SnAu2InSb2 (P-4m2)

SnAu2InSb2 was built from AgAu2InSb2 (P-4m2; itself made from AuIn2 by substitution) by replacing Ag by Sn.

Structure relaxed by r2SCAN in our DFT code. Relaxed separately: PBEsol (our DFT code).

Computing times, on virtual CPUs of a shared AMD EPYC server
Method | k-points | One run
r2SCAN (our DFT code) | 8×8×6 | 2 min on 1 CPU
PBEsol (our DFT code) | 8×8×6 | 69 s on 1 CPU
TPSS (VASP) | 8×8×6 | not given
r2SCAN-L (VASP) | 8×8×6 | not given
HSE06 (our DFT code) | 7×7×5 | 2.4 min on 6 CPUs
One run is the wall time to compute the 6-atom cell from scratch, at fixed geometry with those k-points, plus any analysis of its bands, orbitals and charges, which differs between methods.

The plasma energy is the unscreened one, from the bands' slopes on the Fermi surface, which was sampled on a fine grid of its own, and not on the k-mesh. It is not the plasmon's energy, which is shifted by transitions between bands. Among metals that have been measured, Drude fits to optical data mostly come within 10% of such values for simple and noble metals. They are up to about 40% lower for transition metals and their compounds, and lower still for strongly correlated ones. The mean over directions is a root mean square. Spin-orbit coupling can matter with Au: in tests on metals with 5d elements, it lowered the plasma energy by 5% typically and 17% at most. The product ρλ of resistivity and mean free path follows from the Fermi surface alone, which was sampled on a fine grid of its own, and not on the k-mesh. It assumes one mean free path λ for all electrons, and gives neither ρ nor λ by itself. The smaller it is, the less resistivity a thin film's or wire's surfaces add. As a guide to real films it is rough: among metals that have been measured, fits to resistivity against thickness match it for some, and are larger for most, at times tenfold. The mean over directions is a harmonic one. Spin-orbit coupling can matter with Au: in tests on W and Pt, it raised ρλ by 10 to 25%.

Property | Method and value
Formation energy (eV/atom) | r2SCAN gives −0.013, PBEsol gives −0.068
Volume per atom (Å³) | r2SCAN gives 25.72, PBEsol gives 25.07
Drude plasma energy (mean over directions), in eV | r2SCAN gives 5.16, PBEsol gives 5.46
Resistivity times mean free path, ρλ (mean over directions), in 10⁻¹⁶ Ω m² | r2SCAN gives 15.1, PBEsol gives 13.3

It has no band gap in r2SCAN. It has none in HSE06 either.

At 0 K, PBEsol finds it unstable against strain.

data_SnAu2InSb2
_symmetry_space_group_name_H-M 'P-4m2'
_symmetry_Int_Tables_number 115
_cell_length_a 4.77
_cell_length_b 4.77
_cell_length_c 6.783
_cell_angle_alpha 90
_cell_angle_beta 90
_cell_angle_gamma 90
loop_
_atom_site_label
_atom_site_fract_x
_atom_site_fract_y
_atom_site_fract_z
Sn1 0.5 0.5 0
In1 0 0 0.5
Sb1 0.5 0.5 0.5
Sb2 0 0 0
Au1 0 0.5 0.2541